Relaxed structures: Ca2RuH6

In Ca2RuH6, one Ca atom in 8 was replaced by Li, Sc or La. All runs used one cell of 36 atoms, in which the atoms and the lattice relaxed.

Ca2RuH6 (Fm-3m), relaxed in r2SCAN:
{"group": "Fm-3m", "cell": {"a": 7.185}, "sites": [["Ca", "8c", 0.25, 0.25, 0.25], ["H", "24e", 0, 0, 0.237], ["Ru", "4a", 0, 0, 0]]}

Li substituting for Ca in Ca2RuH6 (Fm-3m), 1 in 8, spin-polarized, relaxed in r2SCAN:
{"group": "P-43m", "cell": {"a": 7.172}, "sites": [["Ca", "1a", 0, 0, 0], ["Ca", "3c", 0, 0.5, 0.5], ["Ca", "3d", 0, 0, 0.5], ["H", "12i", 0.0103, 0.2506, 0.7494], ["H", "12i", 0.2476, 0.2476, 0.5152], ["Li", "1b", 0.5, 0.5, 0.5], ["Ru", "4e", 0.2483, 0.2483, 0.7517]]}

Li substituting for Ca in Ca2RuH6 (Fm-3m), 1 in 8, spin-polarized, relaxed in PBEsol:
{"group": "P-43m", "cell": {"a": 7.103}, "sites": [["Ca", "1a", 0, 0, 0], ["Ca", "3c", 0, 0.5, 0.5], ["Ca", "3d", 0, 0, 0.5], ["H", "12i", 0.008, 0.2507, 0.7493], ["H", "12i", 0.2488, 0.2488, 0.5123], ["Li", "1b", 0.5, 0.5, 0.5], ["Ru", "4e", 0.2487, 0.2487, 0.7513]]}

Sc substituting for Ca in Ca2RuH6 (Fm-3m), 1 in 8, relaxed in r2SCAN:
{"group": "P-43m", "cell": {"a": 7.114}, "sites": [["Ca", "1a", 0, 0, 0], ["Ca", "3c", 0, 0.5, 0.5], ["Ca", "3d", 0, 0, 0.5], ["H", "12i", 0.017, 0.2533, 0.7467], ["H", "12i", 0.2604, 0.2604, 0.5031], ["Ru", "4e", 0.2581, 0.2581, 0.7419], ["Sc", "1b", 0.5, 0.5, 0.5]]}

Sc substituting for Ca in Ca2RuH6 (Fm-3m), 1 in 8, relaxed in PBEsol:
{"group": "P-43m", "cell": {"a": 7.048}, "sites": [["Ca", "1a", 0, 0, 0], ["Ca", "3c", 0, 0.5, 0.5], ["Ca", "3d", 0, 0, 0.5], ["H", "12i", 0.015, 0.2532, 0.7468], ["H", "12i", 0.2612, 0.2612, 0.4997], ["Ru", "4e", 0.2585, 0.2585, 0.7415], ["Sc", "1b", 0.5, 0.5, 0.5]]}

La substituting for Ca in Ca2RuH6 (Fm-3m), 1 in 8, relaxed in r2SCAN:
{"group": "P-43m", "cell": {"a": 7.237}, "sites": [["Ca", "1a", 0, 0, 0], ["Ca", "3c", 0, 0.5, 0.5], ["Ca", "3d", 0, 0, 0.5], ["H", "12i", 0.0147, 0.2496, 0.7504], ["H", "12i", 0.2476, 0.2476, 0.5121], ["La", "1b", 0.5, 0.5, 0.5], ["Ru", "4e", 0.2505, 0.2505, 0.7495]]}

La substituting for Ca in Ca2RuH6 (Fm-3m), 1 in 8, relaxed in PBEsol:
{"group": "P-43m", "cell": {"a": 7.17}, "sites": [["Ca", "1a", 0, 0, 0], ["Ca", "3c", 0, 0.5, 0.5], ["Ca", "3d", 0, 0, 0.5], ["H", "12i", 0.0124, 0.2495, 0.7505], ["H", "12i", 0.2477, 0.2477, 0.5095], ["La", "1b", 0.5, 0.5, 0.5], ["Ru", "4e", 0.2507, 0.2507, 0.7493]]}
